Crystal record: FeCoAu (Pmm2)

FeCoAu was built from FeCoNi (Pmm2; itself made from Ni by substitution) by replacing Ni by Au.

We optimised the atoms and lattice with plane-wave PBEsol in Quantum ESPRESSO, keeping the symmetry. We then ran r2SCAN (GPAW) on the result. For comparison we relaxed it with the machine-learned potential SevenNet-l3i5.

Computing times, on virtual CPUs of a shared server
Method | k-points | One run
PBEsol (Quantum ESPRESSO) | 14×10×5 | 3.9 min on 16 CPUs
r2SCAN (GPAW) | 14×10×5 | not given
SevenNet-l3i5 | n/a | under 1 s on 1 CPU
One run is the wall time to compute the 6-atom cell from scratch, at fixed geometry with those k-points, plus any analysis of its bands, orbitals and charges, which differs between methods.

A machine-learned potential finds that this structure, once disturbed, distorts and gains at least 10 meV per atom. The density of states is a broadened average over interpolated bands, and can be 20% or more from the value at the Fermi level itself. The spins were started parallel, and another order may lie lower.

Method | Formation energy (eV/atom) | Spin moment per atom (μB) | Volume per atom (Å³) | Density of states at E_F (states/eV per atom)
PBEsol | 0.150 | 1.53 | 13.08 | 0.93
SevenNet-l3i5 | 0.128 | n/a | 13.98 | n/a
r2SCAN | n/a | 1.63 | n/a | 0.67

It has no band gap in PBEsol, and the states at the Fermi level are mainly Fe d and Co d. Local-orbital PBE in the program SIESTA has no result, as its relaxation didn't settle in 14 steps.

At 0 K, SevenNet-l3i5 finds it unstable, with imaginary vibration at the zone centre (down to 115i cm⁻¹). In PBEsol it is unstable against its elements.

Orthorhombic, Pmm2 (No. 25), with a = 2.691 Å, b = 3.581 Å, c = 8.144 Å
Fe 1d (1/2, 1/2, 0.164), 1d (1/2, 1/2, 0.525)
Co 1a (0, 0, 0.670), 1d (1/2, 1/2, 0.808)
Au 1a (0, 0, 0.987), 1a (0, 0, 0.345)